Relaxed structures: Pb2NbTaO6

Hydrostatic pressure was applied to Pb2NbTaO6. The atoms and the lattice relaxed at each pressure.

Pb2NbTaO6 (P4/mmm), relaxed in r2SCAN (VASP):
{"group": "P4/mmm", "cell": {"a": 4.057, "c": 8.129}, "sites": [["Nb", "1d", 0.5, 0.5, 0.5], ["O", "2e", 0, 0.5, 0.5], ["O", "2f", 0, 0.5, 0], ["O", "2h", 0.5, 0.5, 0.2462], ["Pb", "2g", 0, 0, 0.2576], ["Ta", "1c", 0.5, 0.5, 0]]}

Pb2NbTaO6 (P4/mmm), relaxed in r2SCAN-L (VASP):
{"group": "P4/mmm", "cell": {"a": 4.065, "c": 8.149}, "sites": [["Nb", "1d", 0.5, 0.5, 0.5], ["O", "2e", 0, 0.5, 0.5], ["O", "2f", 0, 0.5, 0], ["O", "2h", 0.5, 0.5, 0.2459], ["Pb", "2g", 0, 0, 0.2578], ["Ta", "1c", 0.5, 0.5, 0]]}

Pb2NbTaO6 (P4/mmm), at 4 GPa, relaxed in r2SCAN (VASP):
{"group": "P4/mmm", "cell": {"a": 4.031, "c": 8.075}, "sites": [["Nb", "1d", 0.5, 0.5, 0.5], ["O", "2e", 0, 0.5, 0.5], ["O", "2f", 0, 0.5, 0], ["O", "2h", 0.5, 0.5, 0.2466], ["Pb", "2g", 0, 0, 0.2573], ["Ta", "1c", 0.5, 0.5, 0]]}

Pb2NbTaO6 (P4/mmm), at 4 GPa, relaxed in PBEsol (Quantum ESPRESSO):
{"group": "P4/mmm", "cell": {"a": 4.012, "c": 8.032}, "sites": [["Nb", "1d", 0.5, 0.5, 0.5], ["O", "2e", 0, 0.5, 0.5], ["O", "2f", 0, 0.5, 0], ["O", "2h", 0.5, 0.5, 0.2474], ["Pb", "2g", 0, 0, 0.2569], ["Ta", "1c", 0.5, 0.5, 0]]}

Pb2NbTaO6 (P4/mmm), at 4 GPa, relaxed in r2SCAN-L (VASP):
{"group": "P4/mmm", "cell": {"a": 4.038, "c": 8.092}, "sites": [["Nb", "1d", 0.5, 0.5, 0.5], ["O", "2e", 0, 0.5, 0.5], ["O", "2f", 0, 0.5, 0], ["O", "2h", 0.5, 0.5, 0.2464], ["Pb", "2g", 0, 0, 0.2574], ["Ta", "1c", 0.5, 0.5, 0]]}

Pb2NbTaO6 (P4/mmm), at 8 GPa, relaxed in r2SCAN (VASP):
{"group": "P4/mmm", "cell": {"a": 4.008, "c": 8.025}, "sites": [["Nb", "1d", 0.5, 0.5, 0.5], ["O", "2e", 0, 0.5, 0.5], ["O", "2f", 0, 0.5, 0], ["O", "2h", 0.5, 0.5, 0.2469], ["Pb", "2g", 0, 0, 0.257], ["Ta", "1c", 0.5, 0.5, 0]]}

Pb2NbTaO6 (P4/mmm), at 8 GPa, relaxed in PBEsol (Quantum ESPRESSO):
{"group": "P4/mmm", "cell": {"a": 3.989, "c": 7.984}, "sites": [["Nb", "1d", 0.5, 0.5, 0.5], ["O", "2e", 0, 0.5, 0.5], ["O", "2f", 0, 0.5, 0], ["O", "2h", 0.5, 0.5, 0.2477], ["Pb", "2g", 0, 0, 0.2566], ["Ta", "1c", 0.5, 0.5, 0]]}

Pb2NbTaO6 (P4/mmm), at 8 GPa, relaxed in r2SCAN-L (VASP):
{"group": "P4/mmm", "cell": {"a": 4.014, "c": 8.04}, "sites": [["Nb", "1d", 0.5, 0.5, 0.5], ["O", "2e", 0, 0.5, 0.5], ["O", "2f", 0, 0.5, 0], ["O", "2h", 0.5, 0.5, 0.2467], ["Pb", "2g", 0, 0, 0.2572], ["Ta", "1c", 0.5, 0.5, 0]]}

Pb2NbTaO6 (P4/mmm), at 12 GPa, relaxed in r2SCAN (VASP):
{"group": "P4/mmm", "cell": {"a": 3.986, "c": 7.98}, "sites": [["Nb", "1d", 0.5, 0.5, 0.5], ["O", "2e", 0, 0.5, 0.5], ["O", "2f", 0, 0.5, 0], ["O", "2h", 0.5, 0.5, 0.2472], ["Pb", "2g", 0, 0, 0.2568], ["Ta", "1c", 0.5, 0.5, 0]]}

Pb2NbTaO6 (P4/mmm), at 12 GPa, relaxed in PBEsol (Quantum ESPRESSO):
{"group": "P4/mmm", "cell": {"a": 3.967, "c": 7.939}, "sites": [["Nb", "1d", 0.5, 0.5, 0.5], ["O", "2e", 0, 0.5, 0.5], ["O", "2f", 0, 0.5, 0], ["O", "2h", 0.5, 0.5, 0.2479], ["Pb", "2g", 0, 0, 0.2564], ["Ta", "1c", 0.5, 0.5, 0]]}

Pb2NbTaO6 (P4/mmm), at 12 GPa, relaxed in r2SCAN-L (VASP):
{"group": "P4/mmm", "cell": {"a": 3.991, "c": 7.993}, "sites": [["Nb", "1d", 0.5, 0.5, 0.5], ["O", "2e", 0, 0.5, 0.5], ["O", "2f", 0, 0.5, 0], ["O", "2h", 0.5, 0.5, 0.2471], ["Pb", "2g", 0, 0, 0.257], ["Ta", "1c", 0.5, 0.5, 0]]}
